Tetragonal Zr2AgAl from first principles

The starting structure is a calculated one from the Alexandria database (agm003166156).

How was it computed?
Structure relaxed by r2SCAN in our DFT code. Relaxed separately: the hybrid HSE06 (our DFT code).

Computing times, on virtual CPUs of a shared Intel Xeon server
Method | k-points | One run
r2SCAN (our DFT code) | 13×13×5 | 37 s on 1 CPU
OFR2 (VASP) | 13×13×5 | not given
r2SCAN+rVV10 (our DFT code) | 13×13×5 | 28 s on 1 CPU
HSE06 (our DFT code) | 11×11×4 | 42 s on 4 CPUs
HISS (our DFT code) | 11×11×4 | 41 s on 4 CPUs
One run is the wall time to compute the 4-atom cell from scratch, at fixed geometry with those k-points, plus any analysis of its bands, orbitals and charges, which differs between methods.

The plasma energy is the unscreened one, from the bands' slopes on the Fermi surface, which was sampled on a fine grid of its own, and not on the k-mesh. It is not the plasmon's energy, which is shifted by transitions between bands. Among metals that have been measured, Drude fits to optical data mostly come within 10% of such values for simple and noble metals. They are up to about 40% lower for transition metals and their compounds, and lower still for strongly correlated ones. The mean over directions is a root mean square, and can be far from the value in any one direction: here the values in the basal plane and along c differ by a factor of up to 1.5. The resistivity is only the part that phonons cause in a perfect, ordered crystal, by the Boltzmann equation with harmonic phonons and no thermal expansion. In tests, half of 74 compounds measured 1.1 to 2 times r2SCAN's value, or 1.2 to 2.1 times PBEsol's, in part from their defects. A quarter measured more, carbides often several times as much, and a few about a third less than was computed. The mean over directions is the inverse of the mean conductivity, and is near a polycrystal's value. HSE06 tends to make a metal's bands too wide and its moments too large, so a GGA is often nearer to measurement.

Where are the atoms?
The crystal is tetragonal (P4/mmm). Its primitive cell in POSCAR format:
Zr2AgAl
1.0
3.055 0 0
0 3.055 0
0 0 8.2942
Al Zr Ag
1 2 1
Direct
0.5 0.5 0.5
0 0 0.2559
0 0 0.7441
0.5 0.5 0

What is known of its stability?
At 0 K, r2SCAN finds no imaginary vibration in a supercell of 128 atoms.

What does the calculation predict?
Formation energy (eV/atom): r2SCAN gives −0.289, HSE06 gives −0.270
Volume per atom (Å³): r2SCAN gives 19.35, HSE06 gives 19.38
Resistivity from phonons at 300 K (mean over directions), in μΩ cm: r2SCAN gives 34.7
Drude plasma energy (mean over directions), in eV: r2SCAN gives 4.48

It has no band gap in r2SCAN, and the states at the Fermi level are mainly Zr d. It has none in HSE06 or HISS either.